LiTlGe (F-43m)

This crystal was modelled from LiAlGe (F-43m) by replacing Al by Tl.

How was it computed?
We optimised the atoms and lattice with plane-wave PBEsol in VASP, keeping the symmetry. For comparison we relaxed it with the machine-learned potential PET-OMAD-S.

Computing times, on virtual CPUs of a shared Intel Xeon server
Method | k-points | One run
PBEsol (VASP) | 10×10×10 | not given
SCAN (GPAW) | 10×10×10 | 58 s on 2 CPUs
PET-OMAD-S | n/a | under 1 s on 1 CPU
One run is the wall time to compute the 3-atom cell from scratch, at fixed geometry with those k-points, plus any analysis of its bands, orbitals and charges, which differs between methods.

PBEsol: This metal's shear constants change too much with the k-mesh or smearing to give. The thermal expansion is from quasi-harmonic theory to first order, for the perfect crystal. Against 85 measured crystals, PBEsol's mean coefficient was typically 8% off in insulators and 12% in metals, mostly too low, and one time in ten a quarter off or more. The phonons were computed in supercells, with k-meshes of their own and a smearing of 0.3 eV. The learned potential's expansion is only a rough guide: typically 10% off PBEsol's, and at times a third or more. A metal's electrons add a small part, which the learned potential leaves out. The heat capacity is that of harmonic phonons and any free electrons at the static lattice, with the work of expansion. Against 97 measured crystals, PBEsol's heat capacity was typically 1.5% off, and one time in ten 5% or more.

What does the calculation predict?
Method | Formation energy (eV/atom) | Volume per atom (Å³) | Mean linear thermal expansion coefficient at 300 K (10⁻⁶/K) | Heat capacity at constant pressure at 300 K (J/(K·mol of atoms))
PBEsol | −0.102 | 22.11 | 20.4 | 24.4
PET-OMAD-S | −0.100 | 22.02 | 23.3 | 24.5

It has no band gap in PBEsol.

What is known of its stability?
At 0 K, PBEsol finds no imaginary vibration at the zone centre.

Where are the atoms?
The crystal is cubic (F-43m). Its primitive cell in JSON:
{"lattice_angstrom": [[0.0, 3.2129, 3.2129], [3.2129, 0.0, 3.2129], [3.2129, 3.2129, 0.0]], "species": ["Li", "Tl", "Ge"], "fractional": [[0.5, 0.5, 0.5], [0.0, 0.0, 0.0], [0.75, 0.75, 0.75]]}